Relaxed structures: CdCl2

Biaxial strain was applied to CdCl2 in the (0001) plane. Positive strain is tensile. The atoms and the rest of the lattice relaxed, so that the only stress is the imposed one.

CdCl2 (R-3m), -1% biaxial strain in the (0001) plane, relaxed in PBE+D3(BJ):
{"group": "R-3m", "cell": {"a": 3.818, "c": 17.746}, "sites": [["Cd", "3a", 0, 0, 0], ["Cl", "6c", 0, 0, 0.2509]]}

CdCl2 (R-3m), +1% biaxial strain in the (0001) plane, relaxed in PBE+D3(BJ):
{"group": "R-3m", "cell": {"a": 3.895, "c": 17.4}, "sites": [["Cd", "3a", 0, 0, 0], ["Cl", "6c", 0, 0, 0.2517]]}

CdCl2 (R-3m), +2% biaxial strain in the (0001) plane, relaxed in PBE+D3(BJ):
{"group": "R-3m", "cell": {"a": 3.934, "c": 17.224}, "sites": [["Cd", "3a", 0, 0, 0], ["Cl", "6c", 0, 0, 0.252]]}

CdCl2 (R-3m), +2% biaxial strain in the (0001) plane, other dimensions held, relaxed in PBE+D3(BJ):
{"group": "R-3m", "cell": {"a": 3.934, "c": 17.575}, "sites": [["Cd", "3a", 0, 0, 0], ["Cl", "6c", 0, 0, 0.2533]]}
